Trigonal GeZr3SnO10 from first principles

This crystal was derived from HfZr3TiO10 (R3m; itself made from ZrO2 by substitution) by replacing Ti by Sn, then replacing Hf by Ge.

How was it computed?
r2SCAN: meta-GGA DFT (VASP), gave the structure
HSE06: hybrid DFT (VASP), at the r2SCAN geometry
PBEsol: plane-wave DFT (VASP), relaxed for itself

Computing times, on virtual CPUs of a shared Intel Xeon server
Method | k-points | One run
r2SCAN (VASP) | 9×9×9 | 5.4 min on 8 CPUs
PBEsol (VASP) | 9×9×9 | 2.7 min on 6 CPUs
SCAN+rVV10 (VASP) | 9×9×9 | 3.7 min on 8 CPUs
HSE06 (VASP) | 4×4×4 | 51 min on 16 CPUs
One run is the wall time to compute the 15-atom cell from scratch, at fixed geometry with those k-points, plus any analysis of its bands, orbitals and charges, which differs between methods. Semilocal runs correct the energies, forces and stresses of HSE06 (VASP) for a coarse k-mesh, and a single run's time leaves them out.

A machine-learned potential finds that this structure, once disturbed, distorts and gains at least 88 meV per atom. The HSE06 k-mesh is coarse, which can put its gap about 0.1 eV off.

Where are the atoms?
The crystal is trigonal, R3m (No. 160, hexagonal axes), with a = 3.581 Å, c = 42.979 Å. Its sites are O 3a (0, 0, 0.6532), 3a (0, 0, 0.9545), 3a (0, 0, 0.2534), 3a (0, 0, 0.5524), 3a (0, 0, 0.8506), 3a (0, 0, 0.1498), 3a (0, 0, 0.4486), 3a (0, 0, 0.7469), 3a (0, 0, 0.0447), 3a (0, 0, 0.3466); Sn 3a (0, 0, 0.6038); Zr 3a (0, 0, 0.2011), 3a (0, 0, 0.7989), 3a (0, 0, 0.3960); Ge 3a (0, 0, 0.9995).

What does the calculation predict?
Method | Band gap (eV) | Formation energy (eV/atom) | Volume per atom (Å³) | Harmonic-mean electron mass (m_e)
r2SCAN | 2.12 | −2.775 | 10.60 | 0.842
HSE06 | 2.98 | n/a | n/a | n/a
PBEsol | 1.58 | −2.635 | 10.54 | 0.809

In r2SCAN the gap is indirect; the valence edge is mainly O p; the conduction edge is mainly O p, Ge s and Sn s.

What is known of its stability?
At 0 K, the machine-learned potential MACE-MPA-0 finds it unstable, with imaginary vibration at the zone centre (down to 148i cm⁻¹).